Relaxed structures: Sc12TiAl3

One point defect at a time was put into Sc12TiAl3: Al vacancy (site 1 of 2); Ti-on-Al antisite (site 2 of 2); Al interstitial. The perfect cell has 32 atoms. Its lattice was held, and the atoms relaxed.

Sc12TiAl3 (P4/mmm), relaxed in r2SCAN:
{"group": "P4/mmm", "cell": {"a": 4.425, "c": 17.944}, "sites": [["Al", "1d", 0.5, 0.5, 0.5], ["Al", "2h", 0.5, 0.5, 0.2533], ["Sc", "1a", 0, 0, 0], ["Sc", "1b", 0, 0, 0.5], ["Sc", "2g", 0, 0, 0.254], ["Sc", "4i", 0, 0.5, 0.1261], ["Sc", "4i", 0, 0.5, 0.377], ["Ti", "1c", 0.5, 0.5, 0]]}

Sc12TiAl3 (P4/mmm), relaxed in PBEsol:
{"group": "P4/mmm", "cell": {"a": 4.376, "c": 17.646}, "sites": [["Al", "1d", 0.5, 0.5, 0.5], ["Al", "2h", 0.5, 0.5, 0.2524], ["Sc", "1a", 0, 0, 0], ["Sc", "1b", 0, 0, 0.5], ["Sc", "2g", 0, 0, 0.2527], ["Sc", "4i", 0, 0.5, 0.1252], ["Sc", "4i", 0, 0.5, 0.376], ["Ti", "1c", 0.5, 0.5, 0]]}

A neutral Al vacancy (site 1 of 2) in Sc12TiAl3 (P4/mmm), 32-atom cell, relaxed in r2SCAN:
{"group": "I4/mmm", "cell": {"a": 6.258, "c": 35.889}, "sites": [["Al", "2a", 0, 0, 0], ["Al", "4e", 0, 0, 0.1234], ["Al", "4e", 0, 0, 0.3758], ["Sc", "4c", 0, 0.5, 0], ["Sc", "4d", 0, 0.5, 0.25], ["Sc", "8g", 0, 0.5, 0.1237], ["Sc", "16m", 0.2449, 0.2449, 0.0636], ["Sc", "16m", 0.2497, 0.2497, 0.1874], ["Ti", "4e", 0, 0, 0.2504]]}

A neutral Al vacancy (site 1 of 2) in Sc12TiAl3 (P4/mmm), 32-atom cell, relaxed in PBEsol:
{"group": "I4/mmm", "cell": {"a": 6.188, "c": 35.291}, "sites": [["Al", "2a", 0, 0, 0], ["Al", "4e", 0, 0, 0.1237], ["Al", "4e", 0, 0, 0.3755], ["Sc", "4c", 0, 0.5, 0], ["Sc", "4d", 0, 0.5, 0.25], ["Sc", "8g", 0, 0.5, 0.1239], ["Sc", "16m", 0.2454, 0.2454, 0.0635], ["Sc", "16m", 0.2498, 0.2498, 0.1877], ["Ti", "4e", 0, 0, 0.2503]]}

A neutral Ti-on-Al antisite (site 2 of 2) in Sc12TiAl3 (P4/mmm), 32-atom cell, relaxed in r2SCAN:
{"group": "I4mm", "cell": {"a": 6.258, "c": 35.889}, "sites": [["Al", "2a", 0, 0, 0.2507], ["Al", "2a", 0, 0, 0.3736], ["Al", "2a", 0, 0, 0.6267], ["Al", "2a", 0, 0, 0.7506], ["Al", "2a", 0, 0, 0.8735], ["Sc", "4b", 0, 0.5, 0.1269], ["Sc", "4b", 0, 0.5, 0.2511], ["Sc", "4b", 0, 0.5, 0.3731], ["Sc", "4b", 0, 0.5, 0.499], ["Sc", "8c", 0.2459, 0.2459, 0.1885], ["Sc", "8c", 0.2478, 0.2478, 0.0626], ["Sc", "8c", 0.2499, 0.2499, 0.8121], ["Sc", "8c", 0.25, 0.25, 0.4368], ["Ti", "2a", 0, 0, 0.0002], ["Ti", "2a", 0, 0, 0.1262], ["Ti", "2a", 0, 0, 0.4987]]}

A neutral Ti-on-Al antisite (site 2 of 2) in Sc12TiAl3 (P4/mmm), 32-atom cell, relaxed in PBEsol:
{"group": "I4mm", "cell": {"a": 6.188, "c": 35.291}, "sites": [["Al", "2a", 0, 0, 0.2507], ["Al", "2a", 0, 0, 0.3741], ["Al", "2a", 0, 0, 0.6263], ["Al", "2a", 0, 0, 0.7504], ["Al", "2a", 0, 0, 0.874], ["Sc", "4b", 0, 0.5, 0.1263], ["Sc", "4b", 0, 0.5, 0.2507], ["Sc", "4b", 0, 0.5, 0.3737], ["Sc", "4b", 0, 0.5, 0.4993], ["Sc", "8c", 0.2463, 0.2463, 0.1878], ["Sc", "8c", 0.2478, 0.2478, 0.0623], ["Sc", "8c", 0.2499, 0.2499, 0.8123], ["Sc", "8c", 0.25, 0.25, 0.4375], ["Ti", "2a", 0, 0, 0.0006], ["Ti", "2a", 0, 0, 0.1253], ["Ti", "2a", 0, 0, 0.499]]}

A neutral Al interstitial in Sc12TiAl3 (P4/mmm), 32-atom cell, relaxed in r2SCAN:
33
Lattice="-4.4252 4.4252 0 -4.4252 -4.4252 0 4.4252 0 17.9445" pbc="T T T"
Ti -2.162 -1.948 0.114
Sc -4.045 -0.002 0.145
Sc -0.279 -0.002 0.145
Ti -2.162 1.944 0.114
Sc -4.374 -2.214 2.269
Sc -6.587 -0.002 2.329
Sc -4.374 2.211 2.269
Sc -2.162 -0.002 2.51
Al -2.162 -2.237 4.565
Sc -4.421 -0.002 4.59
Sc 0.098 -0.002 4.59
Al -2.162 2.233 4.565
Sc -6.587 -0.002 6.728
Sc -2.162 -0.002 6.685
Sc -4.374 -2.214 6.753
Sc -4.374 2.211 6.753
Al -2.162 -2.201 8.887
Sc -4.342 -0.002 8.881
Sc 0.019 -0.002 8.881
Al -2.162 2.198 8.887
Sc 0.051 -2.214 10.995
Sc 0.051 2.211 10.995
Sc 2.263 -0.002 11.054
Sc -2.162 -0.002 11.163
Al -2.162 -2.258 13.19
Sc -4.52 -0.002 13.229
Sc 0.197 -0.002 13.229
Al -2.162 2.254 13.19
Sc -2.162 -0.002 14.91
Sc 2.263 -0.002 15.572
Sc 0.051 -2.214 15.858
Sc 0.051 2.211 15.858
Al -2.162 -0.002 17.458

A neutral Al interstitial in Sc12TiAl3 (P4/mmm), 32-atom cell, relaxed in PBEsol:
33
Lattice="-4.3755 4.3755 0 -4.3755 -4.3755 0 4.3755 0 17.6455" pbc="T T T"
Ti -2.137 -1.926 0.122
Sc -4.01 -0.002 0.148
Sc -0.265 -0.002 0.148
Ti -2.137 1.923 0.122
Sc -4.325 -2.189 2.215
Sc -4.325 2.186 2.215
Sc -6.513 -0.002 2.292
Sc -2.137 -0.002 2.458
Al -2.137 -2.212 4.48
Sc -4.364 -0.002 4.499
Sc 0.089 -0.002 4.499
Al -2.137 2.208 4.48
Sc -4.325 -2.189 6.625
Sc -6.513 -0.002 6.609
Sc -2.137 -0.002 6.574
Sc -4.325 2.186 6.625
Al -2.137 -2.178 8.741
Sc -4.292 -0.002 8.739
Sc 0.017 -0.002 8.739
Al -2.137 2.175 8.741
Sc 0.05 -2.189 10.834
Sc 0.05 2.186 10.834
Sc 2.238 -0.002 10.876
Sc -2.137 -0.002 10.979
Al -2.137 -2.245 12.984
Sc -4.463 -0.002 13.02
Sc 0.188 -0.002 13.02
Al -2.137 2.241 12.984
Sc -2.137 -0.002 14.64
Sc 2.238 -0.002 15.32
Sc 0.05 -2.189 15.598
Sc 0.05 2.186 15.598
Al -2.137 -0.002 17.152
